Relaxed structures: ScGa2AlN4

One point defect at a time was put into ScGa2AlN4: Ga-on-Sc antisite; Al-on-Ga antisite (site 1 of 2). The perfect cell has 32 atoms. Its lattice was held, and the atoms relaxed.

A neutral Ga-on-Sc antisite in ScGa2AlN4 (P3m1), 32-atom cell, relaxed in PBE (Quantum ESPRESSO):
{"group": "P3m1", "cell": {"a": 6.531, "c": 10.547}, "sites": [["Al", "1c", "2/3", "1/3", 0.256], ["Al", "3d", 0.1649, 0.3297, 0.2537], ["Ga", "1a", 0, 0, 0.0046], ["Ga", "1a", 0, 0, 0.496], ["Ga", "1c", "2/3", "1/3", 0.7415], ["Ga", "3d", 0.0011, 0.5006, 0.4956], ["Ga", "3d", 0.1664, 0.3329, 0.745], ["N", "1a", 0, 0, 0.3086], ["N", "1a", 0, 0, 0.8116], ["N", "1c", "2/3", "1/3", 0.0769], ["N", "1c", "2/3", "1/3", 0.5528], ["N", "3d", 0.0015, 0.5008, 0.3058], ["N", "3d", 0.1608, 0.3217, 0.0732], ["N", "3d", 0.1662, 0.3325, 0.556], ["N", "3d", 0.5005, 0.0009, 0.8027], ["Sc", "3d", 0.5009, 0.0018, 0.0051]]}

A neutral Al-on-Ga antisite (site 1 of 2) in ScGa2AlN4 (P3m1), 32-atom cell, relaxed in PBE (Quantum ESPRESSO):
{"group": "P3m1", "cell": {"a": 6.531, "c": 10.547}, "sites": [["Al", "1c", "2/3", "1/3", 0.2559], ["Al", "1c", "2/3", "1/3", 0.7413], ["Al", "3d", 0.1669, 0.3338, 0.2561], ["Ga", "1a", 0, 0, 0.4958], ["Ga", "3d", 0.1666, 0.3333, 0.7429], ["Ga", "3d", 0.5006, 0.0011, 0.4967], ["N", "1a", 0, 0, 0.3066], ["N", "1a", 0, 0, 0.8034], ["N", "1c", "2/3", "1/3", 0.0762], ["N", "1c", "2/3", "1/3", 0.5586], ["N", "3d", 0.1666, 0.3333, 0.5543], ["N", "3d", 0.1672, 0.3344, 0.0762], ["N", "3d", 0.5002, 0.0004, 0.3075], ["N", "3d", 0.5043, 0.0086, 0.8003], ["Sc", "1a", 0, 0, 0.0065], ["Sc", "3d", 0.5002, 0.0005, 0.0045]]}
